Relaxed structures: ScGa2AlN4

In ScGa2AlN4, every Al atom was replaced by Y or In. Each began in the structure of ScGa2AlN4, and the atoms and the lattice relaxed within its symmetry.

ScGa2AlN4 (Cmmm), relaxed in r2SCAN (VASP):
{"group": "Cmmm", "cell": {"a": 6.03, "b": 8.473, "c": 3.021}, "sites": [["Al", "2c", 0, 0.5, 0.5], ["Ga", "4e", 0.25, 0.25, 0], ["N", "4g", 0.2353, 0.5, 0], ["N", "4j", 0, 0.2612, 0.5], ["Sc", "2d", 0, 0, 0.5]]}

ScGa2YN4 (Cmmm), unstable to distortion according to a learned potential, relaxed in PBEsol (VASP):
{"group": "Cmmm", "cell": {"a": 6.369, "b": 8.997, "c": 3.182}, "sites": [["Ga", "4e", 0.25, 0.25, 0], ["N", "4g", 0.2379, 0, 0], ["N", "4j", 0, 0.2435, 0.5], ["Sc", "2d", 0, 0, 0.5], ["Y", "2c", 0, 0.5, 0.5]]}

ScGa2InN4 (Cmmm), unstable to distortion according to a learned potential, relaxed in r2SCAN (VASP):
{"group": "Cmmm", "cell": {"a": 6.262, "b": 8.848, "c": 3.152}, "sites": [["Ga", "4e", 0.25, 0.25, 0], ["In", "2c", 0, 0.5, 0.5], ["N", "4g", 0.2434, 0, 0], ["N", "4j", 0, 0.2487, 0.5], ["Sc", "2d", 0, 0, 0.5]]}

ScGa2InN4 (Cmmm), unstable to distortion according to a learned potential, relaxed in PBEsol (VASP):
{"group": "Cmmm", "cell": {"a": 6.24, "b": 8.834, "c": 3.145}, "sites": [["Ga", "4e", 0.25, 0.25, 0], ["In", "2c", 0, 0.5, 0.5], ["N", "4g", 0.2423, 0, 0], ["N", "4j", 0, 0.2485, 0.5], ["Sc", "2d", 0, 0, 0.5]]}
